Computed properties of AuCoS2 (P2/c)

The starting structure is a calculated one from the Alexandria database (agm003137143).

Method
Our DFT code relaxed the cell in PBEsol, with our DFT code's soft PAW datasets, plane waves to 420 eV, Gaussian smearing of 0.1 eV. A copy was also relaxed with the machine-learned potential PET-OMat-S and r2SCAN (our DFT code).

Computing times, on virtual CPUs of a shared AMD EPYC server
Method | k-points | One run
PBEsol (our DFT code) | 5×11×6 | 54 s on 1 CPU
r2SCAN (our DFT code) | 5×11×6 | 53 s on 1 CPU
r2SCAN50 (our DFT code) | 3×6×3 | 87 s on 2 CPUs
HSE06 (our DFT code) | 5×10×6 | 86 s on 6 CPUs
HSE06 (VASP) | 3×6×4 | not given
RPA@r2SCAN (VASP) | n/a | not given
PET-OMat-S | n/a | under 1 s on 1 CPU
PBEsol+DMFT (w2dynamics) | 10×6×6 | not given
One run is the wall time to compute the 8-atom cell from scratch, at fixed geometry with those k-points, plus any analysis of its bands, orbitals and charges, which differs between methods. Semilocal runs correct the energies, forces and stresses of r2SCAN50 (our DFT code) for a coarse k-mesh, and a single run's time leaves them out. The RPA's time for a cell covers about twenty starts of its program, on the primitive cell and several k-meshes, which count as one run. DMFT's k-points and times are for primitive cells, which can have fewer atoms, and one run covers its bands and all the iterations of its loop.

The properties listed below are for a state with no moment on Co. The formation energy's elemental references include the S8 molecule.

Structure
The crystal is monoclinic (P2/c). Its primitive cell in POSCAR format:
AuCoS2
1.0
6.7138 0 -0.001
0 3.3126 0
-0.8177 0 5.7571
S Co Au
4 2 2
Direct
0.1678 0.2695 0.9472
0.8322 0.7305 0.0528
0.8322 0.2695 0.5528
0.1678 0.7305 0.4472
0 0.2436 0.25
0 0.7564 0.75
0.5 0.5 0
0.5 0.5 0.5

Co has 6 S at 2.20 to 2.26 Å.

Stability
At 0 K, PBEsol finds no imaginary vibration at the zone centre. The RPA's numerical error is about 5 meV per atom in a crystal with a clear gap and 15 in one without, or at times three times that, so it doesn't resolve smaller differences. Its formation energies count from magnetic elements whose own energies can be 0.1 to 0.2 eV per atom off. In RPA@r2SCAN (VASP), at the PBEsol geometry and so with some strain energy, this crystal's formation energy from the elements is −0.355 eV/atom.

Properties
Band gap (eV): PBEsol gives 0.00, r2SCAN gives 0.17
Formation energy (eV/atom): PBEsol gives −0.368, PET-OMat-S gives −0.297, r2SCAN gives −0.401
Volume per atom (Å³): PBEsol gives 16.00, PET-OMat-S gives 16.85, r2SCAN gives 16.60
Bulk modulus (GPa): PBEsol gives 127, PET-OMat-S gives 107, r2SCAN gives 116
Shear modulus (GPa): PBEsol gives 47, PET-OMat-S gives 42, r2SCAN gives 50
Debye temperature from elasticity (K): PBEsol gives 314, PET-OMat-S gives 300, r2SCAN gives 328

It has no band gap in PBEsol. Dynamical mean-field theory (PBEsol+DMFT in w2dynamics; U = 7.3 eV and J = 0.88 eV on Co d; a static U of 3 eV on S p) describes the paramagnet at 600 K. Such results depend on U and J, and some true Mott insulators stay metals. The paramagnet is a Fermi liquid. It has a mass enhancement of 1.2 and no large unscreened d moment.